Computed properties of BaScAuS3 (Cmcm)

The starting structure is a calculated one from the Open Quantum Materials Database.

PBEsol: plane-wave DFT, gave the structure
HSE06: hybrid DFT, at the PBEsol geometry
PET-MAD-S 1.6: machine-learned potential, relaxed for itself
r2SCAN: meta-GGA DFT, relaxed for itself

Computing times, on virtual CPUs of a shared AMD EPYC server
Method | k-points | One run
PBEsol | 7×7×3 | 43 s on 1 CPU
r2SCAN | 7×7×3 | 48 s on 1 CPU
HSE06 | 4×4×2 | 71 s on 2 CPUs
HISS | 4×4×2 | 75 s on 2 CPUs
PET-MAD-S 1.6 | n/a | under 1 s on 1 CPU
One run is the wall time to compute the 12-atom cell from scratch, at fixed geometry with those k-points, plus any analysis of its bands, orbitals and charges, which differs between methods. Semilocal runs correct the energies, forces and stresses of HSE06 and HISS for a coarse k-mesh, and a single run's time leaves them out.

The formation energy's elemental references include the S8 molecule. The HSE06 k-mesh is coarse, which can put its gap about 0.05 eV off.

The crystal is orthorhombic (Cmcm). Its primitive cell in POSCAR format:
BaScAuS3
1.0
1.9687 -6.7167 0
1.9687 6.7167 0
0 0 9.8852
S Sc Ba Au
6 2 2 2
Direct
0.0739 0.9261 0.25
0.9261 0.0739 0.75
0.6308 0.3692 0.5392
0.3692 0.6308 0.4608
0.3692 0.6308 0.0392
0.6308 0.3692 0.9608
0 0 0
0 0 0.5
0.7473 0.2527 0.25
0.2527 0.7473 0.75
0.4596 0.5404 0.25
0.5404 0.4596 0.75

At 0 K, PBEsol finds it unstable, with imaginary vibration at the zone centre (down to 32i cm⁻¹).

Property | Method and value
Band gap (eV) | PBEsol gives 1.09, HSE06 gives 2.01, r2SCAN gives 1.65
Formation energy (eV/atom) | PBEsol gives −1.544, PET-MAD-S 1.6 gives −1.748, r2SCAN gives −1.713
Volume per atom (Å³) | PBEsol gives 21.79, PET-MAD-S 1.6 gives 22.74, r2SCAN gives 22.89
Bulk modulus (GPa) | PBEsol gives 63, PET-MAD-S 1.6 gives 56
Harmonic-mean electron mass (m_e) | PBEsol gives 0.966, HSE06 gives 0.885, r2SCAN gives 1.046
Harmonic-mean hole mass (m_e) | PBEsol gives 0.61, HSE06 gives 0.64
Shear modulus (GPa) | PBEsol gives 33, PET-MAD-S 1.6 gives 31

In PBEsol the gap is indirect; the valence edge is mainly S p and Au d.